Relaxed structures: Y3ScO6

The crystal structure of Y3ScO6 was changed from P3m1 to R-3 or Cmc21. The composition was held, and the atoms and the lattice relaxed within each structure's symmetry.

Y3ScO6 (P3m1), relaxed in r2SCAN (VASP):
{"group": "P3m1", "cell": {"a": 3.598, "c": 11.534}, "sites": [["O", "1a", 0, 0, 0.3273], ["O", "1a", 0, 0, 0.8117], ["O", "1b", "1/3", "2/3", 0.1773], ["O", "1b", "1/3", "2/3", 0.6669], ["O", "1c", "2/3", "1/3", 0.5069], ["O", "1c", "2/3", "1/3", 0.9925], ["Sc", "1a", 0, 0, 0.6298], ["Y", "1a", 0, 0, 0.1278], ["Y", "1b", "1/3", "2/3", 0.3881], ["Y", "1b", "1/3", "2/3", 0.8716]]}

Y3ScO6 (P3m1), relaxed in PBE (SIESTA):
{"group": "P3m1", "cell": {"a": 3.619, "c": 11.628}, "sites": [["O", "1a", 0, 0, 0.3273], ["O", "1a", 0, 0, 0.8113], ["O", "1b", "1/3", "2/3", 0.177], ["O", "1b", "1/3", "2/3", 0.6668], ["O", "1c", "2/3", "1/3", 0.5068], ["O", "1c", "2/3", "1/3", 0.9919], ["Sc", "1a", 0, 0, 0.6307], ["Y", "1a", 0, 0, 0.1283], ["Y", "1b", "1/3", "2/3", 0.3885], ["Y", "1b", "1/3", "2/3", 0.8715]]}

Y3ScO6 (R-3), relaxed in PBE (SIESTA):
{"group": "R-3", "cell": {"a": 9.5, "c": 11.038}, "sites": [["O", "18f", 0.0277, 0.1856, 0.3795], ["O", "18f", 0.0278, 0.2097, 0.9036], ["Sc", "3a", 0, 0, 0], ["Sc", "3b", 0, 0, 0.5], ["Y", "18f", 0.0408, 0.2667, 0.7064]]}

Y3ScO6 (Cmc21), relaxed in PBE (SIESTA):
{"group": "Cmc2_1", "cell": {"a": 8.964, "b": 11.025, "c": 5.571}, "sites": [["O", "4a", 0, 0.0186, 0.2555], ["O", "4a", 0, 0.222, 0.8621], ["O", "8b", 0.1565, 0.2522, 0.3379], ["O", "8b", 0.1604, 0.4861, 0.8115], ["Sc", "4a", 0, 0.1625, 0.5163], ["Y", "4a", 0, 0.3973, 0.0844], ["Y", "8b", 0.1999, 0.1123, 0.0345]]}
